Relaxed structures: Ta2Mn3Ge

In Ta2Mn3Ge, one Ta atom in 8 was replaced by Mo or Hf. All runs used one cell of 24 atoms, in which the atoms and the lattice relaxed.

Mo substituting for Ta in Ta2Mn3Ge (R-3m), 1 in 8, spin-polarized, relaxed in r2SCAN:
{"group": "R3m", "cell": {"a": 9.774, "c": 11.986}, "sites": [["Ge", "3a", 0, 0, 0.0008], ["Ge", "9b", 0.1678, 0.3356, 0.3331], ["Mn", "9b", 0.0834, 0.1667, 0.167], ["Mn", "9b", 0.1662, 0.0831, 0.834], ["Mn", "18c", 0.0003, 0.2497, 0.4995], ["Mo", "3a", 0, 0, 0.6231], ["Ta", "3a", 0, 0, 0.3776], ["Ta", "9b", 0.0033, 0.5017, 0.3757], ["Ta", "9b", 0.1668, 0.3337, 0.9573]]}

Mo substituting for Ta in Ta2Mn3Ge (R-3m), 1 in 8, spin-polarized, relaxed in PBEsol:
{"group": "R3m", "cell": {"a": 9.621, "c": 11.875}, "sites": [["Ge", "3a", 0, 0, 0.0003], ["Ge", "9b", 0.1677, 0.3353, 0.333], ["Mn", "9b", 0.0833, 0.1666, 0.1669], ["Mn", "9b", 0.1664, 0.0832, 0.8334], ["Mn", "18c", 0.0004, 0.25, 0.4997], ["Mo", "3a", 0, 0, 0.6236], ["Ta", "3a", 0, 0, 0.3809], ["Ta", "9b", 0.0029, 0.5015, 0.3764], ["Ta", "9b", 0.1669, 0.3338, 0.956]]}

Hf substituting for Ta in Ta2Mn3Ge (R-3m), 1 in 8, spin-polarized, relaxed in r2SCAN:
{"group": "R3m", "cell": {"a": 9.896, "c": 12.002}, "sites": [["Ge", "3a", 0, 0, 0], ["Ge", "9b", 0.0014, 0.5007, 0.9999], ["Hf", "3a", 0, 0, 0.6243], ["Mn", "9b", 0.083, 0.1661, 0.1668], ["Mn", "9b", 0.1672, 0.0836, 0.8339], ["Mn", "18c", 0.0818, 0.4146, 0.1662], ["Ta", "3a", 0, 0, 0.375], ["Ta", "9b", 0.0002, 0.5001, 0.6244], ["Ta", "9b", 0.1684, 0.3368, 0.7094]]}

Hf substituting for Ta in Ta2Mn3Ge (R-3m), 1 in 8, spin-polarized, relaxed in PBEsol:
{"group": "R3m", "cell": {"a": 9.661, "c": 11.924}, "sites": [["Ge", "3a", 0, 0, 0.0001], ["Ge", "9b", 0.0006, 0.5003, 0.9998], ["Hf", "3a", 0, 0, 0.6225], ["Mn", "9b", 0.0831, 0.1662, 0.1668], ["Mn", "9b", 0.1672, 0.0836, 0.8345], ["Mn", "18c", 0.0817, 0.4146, 0.1659], ["Ta", "3a", 0, 0, 0.3764], ["Ta", "9b", 0.1668, 0.3336, 0.9562], ["Ta", "9b", 0.1682, 0.3363, 0.7114]]}

Hf substituting for Ta in Ta2Mn3Ge (R-3m), 1 in 8, spin-polarized, relaxed in HSE06 (doubtful):
{"group": "R3m", "cell": {"a": 10.42, "c": 12.43}, "sites": [["Ge", "3a", 0, 0, 0.9976], ["Ge", "9b", 0.013, 0.5065, 0.0008], ["Hf", "3a", 0, 0, 0.6286], ["Mn", "9b", 0.0832, 0.1664, 0.1644], ["Mn", "9b", 0.1674, 0.0837, 0.8303], ["Mn", "18c", 0.0821, 0.415, 0.169], ["Ta", "3a", 0, 0, 0.3705], ["Ta", "9b", 0.0014, 0.5007, 0.6286], ["Ta", "9b", 0.1693, 0.3385, 0.7057]]}
